Relaxed structures: CaFeOSe

One point defect at a time was put into CaFeOSe: Ca vacancy; Fe vacancy; Fe interstitial. The perfect cell has 32 atoms. Its lattice was held, and the atoms relaxed.

CaFeOSe (Pnma), spin-polarized, relaxed in r2SCAN:
{"group": "Pnma", "cell": {"a": 5.897, "b": 3.91, "c": 13.035}, "sites": [["Ca", "4c", 0.2466, 0.75, 0.0819], ["Fe", "4c", 0.1138, 0.75, 0.7927], ["O", "4c", 0.2003, 0.25, 0.175], ["Se", "4c", 0.243, 0.75, 0.4029]]}

CaFeOSe (Pnma), spin-polarized, relaxed in PBEsol:
{"group": "Pnma", "cell": {"a": 5.831, "b": 3.874, "c": 12.707}, "sites": [["Ca", "4c", 0.2433, 0.25, 0.5841], ["Fe", "4c", 0.125, 0.25, 0.2957], ["O", "4c", 0.1884, 0.75, 0.6773], ["Se", "4c", 0.2401, 0.25, 0.9031]]}

A neutral Ca vacancy in CaFeOSe (Pnma), 32-atom cell, spin-polarized, relaxed in r2SCAN:
31
Lattice="-5.8972 3.9096 0 5.8972 3.9096 0 0 -3.9096 -13.0352" pbc="T T T"
Ca -1.428 -0.97 -11.978
Ca -1.428 2.925 -11.978
Se 1.536 -0.986 -11.783
Se 1.536 2.94 -11.783
O -1.13 0.977 -10.723
O 4.732 0.977 -10.727
Fe 0.733 0.977 -10.362
Fe -5.189 0.977 -10.349
Fe -2.219 0.977 -9.199
Fe 3.772 0.977 -9.124
O 1.905 0.977 -8.877
O -4.076 0.977 -8.821
Se -1.393 -0.986 -7.818
Se -1.393 2.941 -7.818
Ca 1.538 -0.986 -7.57
Ca 1.538 2.941 -7.57
Se 1.305 0.977 -5.372
Ca -1.517 4.887 -5.396
Se 1.402 4.887 -5.265
O 3.952 2.686 -4.023
Fe 2.141 2.86 -3.961
Fe -3.756 3.004 -3.961
O -1.945 3.178 -4.023
Fe -0.727 2.933 -2.677
Fe 5.17 2.931 -2.677
O -4.734 2.948 -2.341
O 1.163 2.916 -2.341
Se -1.486 0.977 -1.219
Ca 1.493 0.977 -1.119
Se -1.454 4.887 -1.145
Ca 1.475 4.887 -1.14

A neutral Ca vacancy in CaFeOSe (Pnma), 32-atom cell, spin-polarized, relaxed in PBEsol:
31
Lattice="-5.8307 3.8736 0 5.8307 3.8736 0 0 -3.8736 -12.7074" pbc="T T T"
Ca -1.379 -0.965 -11.627
Ca -1.379 2.902 -11.627
Se 1.55 -0.973 -11.492
Se 1.55 2.909 -11.492
O 4.769 0.968 -10.468
O -1.06 0.968 -10.428
Fe -5.078 0.968 -10.101
Fe 0.77 0.968 -10.124
Fe -2.085 0.968 -8.875
Fe 3.746 0.968 -8.909
O 1.893 0.968 -8.659
O -3.938 0.968 -8.641
Se -1.369 -0.983 -7.579
Se -1.369 2.92 -7.579
Ca 1.53 -0.968 -7.442
Ca 1.53 2.905 -7.442
Ca -1.566 4.842 -5.251
Se 1.222 0.968 -5.224
Se 1.349 4.842 -5.133
O 3.821 2.686 -3.851
Fe -3.805 2.946 -3.921
Fe 2.026 2.864 -3.921
O -2.01 3.124 -3.851
Fe -0.73 2.907 -2.622
Fe 5.101 2.904 -2.622
O -4.725 2.917 -2.286
O 1.106 2.893 -2.286
Se -1.465 0.968 -1.215
Ca 1.471 0.968 -1.102
Se -1.438 4.842 -1.143
Ca 1.46 4.842 -1.117

A neutral Fe vacancy in CaFeOSe (Pnma), 32-atom cell, spin-polarized, relaxed in r2SCAN:
31
Lattice="-5.8972 3.9096 0 5.8972 3.9096 0 0 -3.9096 -13.0352" pbc="T T T"
Se 1.511 -1.003 -11.821
Ca -1.483 -0.903 -11.844
Ca -1.483 2.858 -11.844
Se 1.511 2.958 -11.821
O -0.998 0.977 -10.862
O 4.752 0.977 -10.6
Fe -5.136 0.977 -10.482
Fe 0.724 0.977 -10.346
Fe 3.837 0.977 -8.952
O 1.955 0.977 -8.911
O -4.495 0.977 -8.825
Se -1.424 -0.962 -7.74
Ca 1.531 -1.049 -7.667
Se -1.424 2.917 -7.74
Ca 1.531 3.003 -7.667
Ca -1.492 0.977 -5.431
Ca -1.481 4.887 -5.416
Se 1.432 0.977 -5.317
Se 1.445 4.887 -5.285
O -1.799 2.919 -4.215
O 4.098 2.945 -4.215
Fe -3.664 2.938 -3.86
Fe 2.233 2.926 -3.86
Fe -0.741 2.917 -2.66
Fe 5.156 2.948 -2.66
O -4.765 2.931 -2.319
O 1.132 2.933 -2.319
Se -1.555 4.887 -1.254
Se -1.544 0.977 -1.167
Ca 1.43 0.977 -1.149
Ca 1.417 4.887 -1.135

A neutral Fe vacancy in CaFeOSe (Pnma), 32-atom cell, spin-polarized, relaxed in PBEsol:
31
Lattice="-5.8307 3.8736 0 5.8307 3.8736 0 0 -3.8736 -12.7074" pbc="T T T"
Se 1.491 -1.004 -11.54
Ca -1.468 -0.897 -11.518
Ca -1.468 2.834 -11.518
Se 1.491 2.941 -11.54
O -0.944 0.968 -10.558
O 4.645 0.968 -10.391
Fe -5.164 0.968 -10.155
Fe 0.785 0.968 -10.145
O 1.984 0.968 -8.738
Fe 3.848 0.968 -8.706
O -4.289 0.968 -8.608
Ca 1.567 -1.032 -7.531
Se -1.35 -0.944 -7.523
Se -1.35 2.88 -7.523
Ca 1.567 2.968 -7.531
Ca -1.472 0.968 -5.29
Ca -1.458 4.842 -5.289
Se 1.423 0.968 -5.159
Se 1.434 4.842 -5.126
O -1.824 2.899 -4.089
O 4.006 2.912 -4.089
Fe -3.646 2.912 -3.761
Fe 2.184 2.898 -3.761
Fe -0.776 2.894 -2.567
Fe 5.055 2.916 -2.567
O -4.772 2.903 -2.285
O 1.058 2.908 -2.285
Se -1.555 0.968 -1.179
Se -1.566 4.842 -1.234
Ca 1.376 0.968 -1.091
Ca 1.376 4.842 -1.068

A neutral Fe interstitial in CaFeOSe (Pnma), 32-atom cell, spin-polarized, relaxed in r2SCAN:
33
Lattice="-5.8972 3.9096 0 5.8972 3.9096 0 0 -3.9096 -13.0352" pbc="T T T"
Ca -1.67 -1.037 -12.294
Ca -1.693 2.873 -11.918
Se 1.273 2.873 -11.881
Se 1.332 -1.037 -11.801
O -1.245 0.818 -10.828
O 4.653 1.019 -10.828
Fe -0.355 -1.037 -9.98
Fe 0.313 1.621 -9.922
Fe 0.313 4.125 -9.922
Fe -2.419 0.187 -9.438
Fe 3.479 1.65 -9.438
O -4.132 0.737 -8.783
O 1.765 1.1 -8.783
Se -1.16 2.873 -8.057
Ca 1.784 -1.037 -7.837
Se -1.189 -1.037 -7.641
Ca 1.634 2.873 -7.335
Ca -1.355 0.934 -5.46
Ca -1.355 4.812 -5.46
Se 1.568 0.855 -5.229
Se 1.568 4.891 -5.229
O -1.678 2.873 -4.313
O 4.192 2.873 -4.319
Fe 2.341 2.873 -3.822
Fe -3.503 2.873 -3.73
Fe 5.258 2.873 -2.774
Fe -0.715 2.873 -2.7
O -4.715 2.873 -2.278
O 1.139 2.873 -2.341
Se -1.644 0.869 -1.395
Se -1.644 4.876 -1.395
Ca 1.325 0.949 -1.078
Ca 1.325 4.797 -1.078

A neutral Fe interstitial in CaFeOSe (Pnma), 32-atom cell, spin-polarized, relaxed in PBEsol:
33
Lattice="-5.8307 3.8736 0 5.8307 3.8736 0 0 -3.8736 -12.7074" pbc="T T T"
Ca -1.681 -1.027 -12.033
Ca -1.639 2.846 -11.57
Se 1.335 -1.027 -11.488
Se 1.269 2.846 -11.537
O -1.182 0.751 -10.574
O 4.649 1.068 -10.574
Fe -0.35 -1.027 -9.741
Fe 0.344 1.496 -9.659
Fe 0.344 4.197 -9.659
Fe -2.347 0.196 -9.174
Fe 3.483 1.623 -9.174
O -4.023 0.718 -8.55
O 1.808 1.101 -8.55
Se -1.121 2.846 -7.934
Ca 1.792 -1.027 -7.689
Se -1.141 -1.027 -7.45
Ca 1.617 2.846 -7.134
Ca -1.349 0.929 -5.31
Ca -1.349 4.764 -5.31
Se 1.543 0.829 -5.063
Se 1.543 4.864 -5.063
O -1.692 2.846 -4.203
O 4.091 2.846 -4.214
Fe 2.272 2.846 -3.754
Fe -3.46 2.846 -3.614
Fe 5.165 2.846 -2.709
Fe -0.805 2.846 -2.569
O 1.045 2.846 -2.334
O -4.702 2.846 -2.233
Se -1.645 0.831 -1.381
Se -1.645 4.862 -1.381
Ca 1.281 0.945 -1.074
Ca 1.281 4.748 -1.074
